Relaxed structures: ZrTiS4

Films of ZrTiS4 with (010) faces were cut to different thicknesses. Each has the bulk's composition, and bare surfaces. Indices refer to the conventional cell of the ordered crystal (P21/m). The in-plane lattice was held at the bulk's, and all atoms relaxed.

The (010) surface of ZrTiS4 (P21/m), 3.7 Å film, relaxed in PBEsol (VASP):
12
Lattice="9.8674 -0.0012 0 -1.9991 6.0835 0 0 0 14.8278" pbc="T T F"
S 1.282 3.123 5.735
S 6.334 3.399 5.778
S 8.731 0.875 6.834
S 3.743 0.972 6.783
Ti 1.422 1.385 7.279
Zr 6.337 1.439 7.312
Zr 1.531 4.644 7.516
Ti 6.446 4.697 7.549
S 4.125 5.11 8.045
S -0.863 5.207 7.994
S 1.534 2.684 9.05
S 6.586 2.959 9.092

The (010) surface of ZrTiS4 (P21/m), 5.5 Å film, relaxed in PBEsol (VASP):
18
Lattice="9.8674 -0.0012 0 -1.9991 6.0835 0 0 0 16.6557" pbc="T T F"
S 8.708 1.143 5.088
S 6.816 3.8 6.102
Zr 6.61 1.329 6.504
S 2.048 2.675 6.468
S 2.81 5.813 6.534
Ti 0.223 1.478 6.804
S 8.097 0.352 8.328
S 5.388 2.469 8.328
S -0.512 3.132 8.328
Ti 7.098 4.235 8.328
Zr 1.7 4.446 8.328
S -0.737 5.935 8.328
Ti 0.223 1.478 9.852
S 2.81 5.813 10.122
Zr 6.61 1.329 10.151
S 2.048 2.675 10.188
S 6.816 3.8 10.554
S 8.708 1.143 11.567

The (010) surface of ZrTiS4 (P21/m), 7.3 Å film, relaxed in PBEsol (VASP):
24
Lattice="9.8674 -0.0012 0 -1.9991 6.0835 0 0 0 18.4835" pbc="T T F"
S 6.859 3.379 5.801
S 4.191 0.034 6.007
S 1.953 2.855 6.093
S 8.518 0.517 6.268
Zr 6.111 1.162 6.798
Ti 0.648 1.348 7.095
Ti 6.576 4.543 7.653
S -0.728 5.366 7.717
Zr 1.826 4.53 7.947
S 5.077 2.684 8.376
S 4.365 5.6 8.624
S 0.279 2.596 8.907
S 7.589 3.486 9.577
S 3.503 0.483 9.859
S 2.791 3.398 10.108
Zr 6.043 1.552 10.537
S 8.597 0.716 10.767
Ti 1.292 1.539 10.831
Ti 7.221 4.734 11.389
Zr 1.757 4.92 11.686
S -0.65 5.565 12.216
S 5.915 3.227 12.39
S 3.677 6.048 12.477
S 1.009 2.703 12.683
